Computed properties of Ga6AlN2P5 (Cm)

The starting structure is that of GaP (F-43m), with 1/7 of the Ga replaced by Al and 2/7 of the P replaced by N in one ordered arrangement.

The geometry is from r2SCAN (VASP, 520 eV cutoff) under symmetry constraints. Single-point runs followed with the hybrid HSE06 (VASP). Values from PBEsol (Quantum ESPRESSO) follow a separate relaxation.

Computing times, on virtual CPUs of a shared Intel Xeon server
Method | k-points | One run
r2SCAN (VASP) | 8×8×3 | not given
PBEsol (Quantum ESPRESSO) | 8×8×3 | 6.1 min on 16 CPUs
TASK (VASP) | 8×8×3 | not given
HSE06 (VASP) | 5×5×2 | not given
One run is the wall time to compute the 14-atom cell from scratch, at fixed geometry with those k-points, plus any analysis of its bands, orbitals and charges, which differs between methods.

The formation energy's elemental references include orthorhombic P.

Monoclinic, Cm (No. 8), with a = 12.100 Å, b = 3.684 Å, c = 10.928 Å, β = 95.1°
N 2a (0.7607, 0, 0.2424), 2a (0.4633, 0, 0.1188)
Al 2a (0.8475, 0, 0.3946)
P 2a (0.6048, 0, 0.6787), 2a (0.3234, 0, 0.5208), 2a (0.0404, 0, 0.3682), 2a (0.1733, 0, 0.9910), 2a (0.8884, 0, 0.8365)
Ga 2a (0.9866, 0, 0.0331), 2a (0.7034, 0, 0.8703), 2a (0.4216, 0, 0.7161), 2a (0.1398, 0, 0.5607), 2a (0.5914, 0, 0.2567), 2a (0.3054, 0, 0.1622)

At 0 K, the machine-learned potential PET-OMat-S finds no imaginary vibration in a supercell of 56 atoms.

Method | Band gap (eV) | Formation energy (eV/atom) | Volume per atom (Å³) | Harmonic-mean electron mass (m_e)
r2SCAN | 1.22 | −0.469 | 17.33 | 0.324
HSE06 | 1.73 | n/a | n/a | n/a
PBEsol | 0.83 | −0.372 | 17.20 | n/a

In r2SCAN the gap is indirect; the valence edge is mainly P p; the conduction edge is mainly Ga s and Ga p. The tight-binding model GFN1-xTB disagrees on the volume per atom, giving 19.47 Å³.